Relaxed structures: MgCdSe2

Films of MgCdSe2 with (11-20) faces were cut to different thicknesses. Each has the bulk's composition, and bare surfaces. Indices refer to the conventional cell of the ordered crystal (R3m). On the cubic axes of the simpler crystal in which Mg and Cd aren't told apart, (11-20) is of the type {110}. The in-plane lattice was held at the bulk's, and all atoms relaxed.

The (11-20) surface of MgCdSe2 (R3m), 4.3 Å film, relaxed in r2SCAN:
8
Lattice="7.3877 0.0023 0 -2.4755 6.9777 0 0 0 15.1574" pbc="T T F"
Se 5.896 1.032 6.272
Se 1.089 4.482 6.378
Cd -1.067 3.386 7.282
Mg 1.441 6.803 7.255
Mg 2.679 3.315 7.902
Cd -2.305 6.875 7.876
Se 2.326 0.993 8.779
Se 4.658 4.521 8.885

The (11-20) surface of MgCdSe2 (R3m), 4.3 Å film, relaxed in PBE:
8
Lattice="7.4508 0 0 -2.4988 7.0434 0 0 0 15.1574" pbc="T T F"
Se 5.946 1.038 6.261
Se 1.1 4.523 6.358
Cd -1.081 3.423 7.272
Mg 1.451 6.863 7.26
Mg 2.7 3.341 7.897
Cd -2.33 6.945 7.886
Se 2.35 1.001 8.799
Se 4.697 4.56 8.896

The (11-20) surface of MgCdSe2 (R3m), 6.5 Å film, relaxed in r2SCAN:
12
Lattice="7.3877 0.0023 0 -2.4755 6.9777 0 0 0 17.3149" pbc="T T F"
Se 6.088 0.853 6.331
Se 1.262 4.411 6.441
Cd -1.028 3.344 6.907
Mg 1.361 6.872 6.894
Cd 7.167 0.146 8.657
Se 2.357 0.986 8.657
Mg 2.305 3.597 8.657
Se 4.743 4.448 8.657
Cd -1.028 3.344 10.408
Mg 1.361 6.872 10.421
Se 1.262 4.411 10.874
Se 6.088 0.853 10.983

The (11-20) surface of MgCdSe2 (R3m), 6.5 Å film, relaxed in PBE:
12
Lattice="7.4508 0 0 -2.4988 7.0434 0 0 0 17.3149" pbc="T T F"
Se 6.143 0.858 6.306
Se 1.274 4.454 6.413
Cd -1.038 3.377 6.887
Mg 1.379 6.932 6.901
Cd 7.221 0.14 8.657
Se 2.372 0.999 8.657
Mg 2.311 3.636 8.657
Se 4.778 4.483 8.657
Cd -1.038 3.377 10.428
Mg 1.379 6.932 10.414
Se 1.274 4.454 10.902
Se 6.143 0.858 11.009

The (11-20) surface of MgCdSe2 (R3m), 8.6 Å film, relaxed in r2SCAN:
16
Lattice="7.3877 0.0023 0 -2.4755 6.9777 0 0 0 19.4723" pbc="T T F"
Se 6.085 0.873 6.269
Se 1.244 4.403 6.437
Mg 1.445 6.829 7.037
Cd -1.007 3.311 7.054
Cd 7.289 0.085 8.458
Mg 2.346 3.549 8.558
Se 2.411 0.962 8.741
Se 4.768 4.419 8.774
Se 6.006 0.931 10.698
Se 1.173 4.451 10.731
Mg 3.584 0.061 10.914
Cd 6.051 3.574 11.014
Mg 2.683 3.34 12.435
Cd -2.245 6.8 12.418
Se 2.481 0.914 13.035
Se 4.848 4.362 13.203

The (11-20) surface of MgCdSe2 (R3m), 8.6 Å film, relaxed in PBE:
16
Lattice="7.4508 0 0 -2.4988 7.0434 0 0 0 19.4723" pbc="T T F"
Se 6.137 0.878 6.241
Se 1.257 4.449 6.393
Cd -1.016 3.348 7.016
Mg 1.465 6.887 7.047
Cd 7.348 0.079 8.449
Mg 2.358 3.584 8.536
Se 2.428 0.974 8.742
Se 4.806 4.454 8.757
Se 6.055 0.932 10.716
Se 1.179 4.496 10.73
Mg 3.608 0.063 10.936
Cd 6.099 3.6 11.023
Mg 2.714 3.365 12.425
Cd -2.266 6.87 12.457
Se 2.506 0.928 13.079
Se 4.888 4.399 13.231

The (11-20) surface of MgCdSe2 (R3m), 10.8 Å film, relaxed in r2SCAN:
20
Lattice="7.3877 0.0023 0 -2.4755 6.9777 0 0 0 21.6297" pbc="T T F"
Se 6.124 0.83 6.311
Se 1.295 4.383 6.472
Cd -0.969 3.29 6.988
Mg 1.451 6.821 7.012
Cd 7.273 0.089 8.561
Mg 2.358 3.547 8.635
Se 2.411 0.958 8.706
Se 4.782 4.412 8.676
Mg 3.586 0.052 10.815
Se 6.04 0.891 10.815
Cd 6.089 3.556 10.815
Se 1.219 4.433 10.815
Se 2.411 0.958 12.924
Mg 2.358 3.547 12.995
Se 4.782 4.412 12.954
Cd 7.273 0.089 13.068
Cd -0.969 3.29 14.642
Mg 1.451 6.821 14.618
Se 1.295 4.383 15.158
Se 6.124 0.83 15.319

The (11-20) surface of MgCdSe2 (R3m), 10.8 Å film, relaxed in PBE:
20
Lattice="7.4508 0 0 -2.4988 7.0434 0 0 0 21.6297" pbc="T T F"
Se 6.177 0.838 6.267
Se 1.311 4.426 6.425
Cd -0.977 3.326 6.946
Mg 1.472 6.879 7.007
Cd 7.332 0.083 8.536
Mg 2.37 3.583 8.613
Se 2.428 0.97 8.69
Se 4.82 4.447 8.653
Mg 3.614 0.054 10.815
Se 6.09 0.894 10.815
Cd 6.136 3.582 10.815
Se 1.226 4.477 10.815
Se 2.428 0.97 12.94
Mg 2.37 3.583 13.016
Se 4.82 4.447 12.977
Cd 7.332 0.083 13.094
Mg 1.472 6.879 14.623
Cd -0.977 3.326 14.684
Se 1.311 4.426 15.205
Se 6.177 0.838 15.363
